Cubic Pd2CoSn from first principles

Pd2CoSn was derived from Au2AgSn (P4/mmm) by replacing Ag by Co, then relaxing it anew from a structure of space group F-43m, then replacing Au by Pd.

Our DFT code relaxed the cell in r2SCAN, with our DFT code's soft PAW datasets, plane waves to 500 eV, Gaussian smearing of 0.1 eV. That geometry also served for the hybrid HSE06 (our DFT code) and PBEsol+SOC (VASP). A copy was also relaxed with PBEsol (Quantum ESPRESSO).

Computing times, on virtual CPUs of a shared AMD EPYC server
Method | k-points | One run
r2SCAN (our DFT code) | 9×9×9 | 40 s on 1 CPU
r2SCAN (GPAW) | 9×9×9 | not given
PBEsol (Quantum ESPRESSO) | 9×9×9 | not given
PBEsol+SOC (VASP) | 9×9×9 | not given
SCAN (VASP) | 9×9×9 | not given
HSE06 (our DFT code) | 7×7×7 | 36 s on 4 CPUs
HISS (our DFT code) | 7×7×7 | 38 s on 4 CPUs
RPA@PBEsol (VASP) | n/a | not given
PBEsol+DMFT (w2dynamics) | 16×16×16 | not given
One run is the wall time to compute the 4-atom cell from scratch, at fixed geometry with those k-points, plus any analysis of its bands, orbitals and charges, which differs between methods. The RPA's time for a cell covers about twenty starts of its program, on the primitive cell and several k-meshes, which count as one run. DMFT's k-points and times are for primitive cells, which can have fewer atoms, and one run covers its bands and all the iterations of its loop.

A machine-learned potential finds that this structure, once disturbed, distorts and gains at least 32 meV per atom. r2SCAN tends to overstate a metal's moments. The Fermi velocity is from interpolated bands, which at times puts it 10 to 20% too low. HSE06 tends to make a metal's bands too wide and its moments too large, so a GGA is often nearer to measurement. The density of states is a broadened average over interpolated bands, and can be 20% or more from the value at the Fermi level itself. The spins were started parallel, and another order may lie lower.

{"space_group": "F-43m (No. 216)", "abc_angstrom": [6.284, 6.284, 6.284], "angles": [90, 90, 90], "sites": [["Co", "4b", 0, 0, 0.5], ["Sn", "4d", 0.25, 0.25, 0.75], ["Pd", "4a", 0, 0, 0], ["Pd", "4c", 0.25, 0.25, 0.25]]}

Property | r2SCAN | HSE06 | PBEsol | PBEsol+SOC
Formation energy (eV/atom) | −0.205 | n/a | −0.174 | n/a
Spin moment per atom (μB) | 0.49 | 0.47 | 0.31 | 0.31
Volume per atom (Å³) | 15.51 | n/a | 14.84 | n/a
Density of states at E_F (states/eV per atom) | 0.46 | 0.32 | 1.23 | 1.21
Mean Fermi velocity (10⁵ m/s) | 8.0 | n/a | 2.6 | n/a

It has no band gap in r2SCAN, and the states at the Fermi level are mainly Pd d and Co d. It has none in HSE06 or HISS either. Dynamical mean-field theory (PBEsol+DMFT in w2dynamics; U = 7.3 eV and J = 0.88 eV on Co d; U = 5.1 eV and J = 0.7 eV on Pd d) describes the paramagnet at 600 K. Such results depend on U and J. The paramagnet is a metal whose quasiparticles are damped, so its mass enhancement is rough. It has a mass enhancement of 5.4 and unscreened d moments of up to 1.4 μB.

At 0 K, the machine-learned potential SevenNet-0 finds it unstable against strain. The RPA's numerical error is about 5 meV per atom in a crystal with a clear gap and 15 in one without (40 in a magnetic metal), or at times three times that, so it doesn't resolve smaller differences. Its formation energies count from magnetic elements whose own energies can be 0.1 to 0.2 eV per atom off. In RPA@PBEsol (VASP), at the r2SCAN geometry and so with some strain energy, this crystal's formation energy from the elements is −0.251 eV/atom.